CoFe3PdNi3 (Imm2)

This crystal was built from MnFe3PtNi3 (Imm2; itself made from NiFe by substitution) by replacing Pt by Pd, then replacing Mn by Co.

Method
We optimised the atoms and lattice with plane-wave PBEsol in GPAW, keeping the symmetry. We then ran OFR2 (VASP) on the result. For comparison we relaxed it with the machine-learned potential SevenNet-l3i5 and r2SCAN (VASP).

Computing times, on virtual CPUs of a shared Intel Xeon server
Method | k-points | One run
PBEsol (GPAW) | 10×10×10 | 29 min on 8 CPUs
r2SCAN (VASP) | 10×10×10 | not given
OFR2 (VASP) | 10×10×10 | not given
SevenNet-l3i5 | n/a | under 1 s on 1 CPU
PBEsol+DMFT (w2dynamics) | 10×10×10 | not given
One run is the wall time to compute the 8-atom cell from scratch, at fixed geometry with those k-points, plus any analysis of its bands, orbitals and charges, which differs between methods. DMFT's k-points and times are for primitive cells, which can have fewer atoms, and one run covers its bands and all the iterations of its loop.

OFR2 is an orbital-free form of r2SCAN, made for metals, which takes the density's Laplacian in place of the kinetic energy density. The density of states is a broadened average over interpolated bands, and can be 20% or more from the value at the Fermi level itself. The spins were started parallel, and another order may lie lower.

Structure
The crystal is orthorhombic (Imm2). Its primitive cell in POSCAR format:
CoFe3PdNi3
1.0
-3.5482 0 0
0 -3.5567 0
-1.7741 1.7783 7.2177
Co Fe Ni Pd
1 3 3 1
Direct
0.7455 0.2545 0.509
0.005 0.995 0.99
0.5043 0.4957 0.9915
0.2452 0.7548 0.5096
0.6258 0.8742 0.7484
0.1257 0.3743 0.7486
0.8742 0.6258 0.2516
0.3744 0.1256 0.2513

Stability
At 0 K, SevenNet-l3i5 finds it unstable, with imaginary vibration in a supercell of 32 atoms (down to 28i cm⁻¹).

Properties
Property | Method and value
Formation energy (eV/atom) | PBEsol gives −0.033, SevenNet-l3i5 gives −0.040, r2SCAN gives −0.088
Spin moment per atom (μB) | PBEsol gives 1.52, r2SCAN gives 1.62, OFR2 gives 1.53
Volume per atom (Å³) | PBEsol gives 11.39, SevenNet-l3i5 gives 11.95, r2SCAN gives 11.67
Bulk modulus (GPa) | SevenNet-l3i5 gives 172
Density of states at E_F (states/eV per atom) | PBEsol gives 0.65, r2SCAN gives 0.56, OFR2 gives 0.55

It has no band gap in PBEsol, and the states at the Fermi level are mainly Fe d, Ni d and Co d. Dynamical mean-field theory (PBEsol+DMFT in w2dynamics; U = 7.3 eV and J = 0.88 eV on Co d; U = 6.6 eV and J = 0.82 eV on Fe d; U = 8.5 eV and J = 0.93 eV on Ni d; U = 5.1 eV and J = 0.7 eV on Pd d) describes the paramagnet at 600 K. Such results depend on U and J. The paramagnet is a bad metal, in which d electrons of Fe scatter too strongly to form quasiparticles, so it has no mass enhancement. It has unscreened d moments of up to 2.4 μB.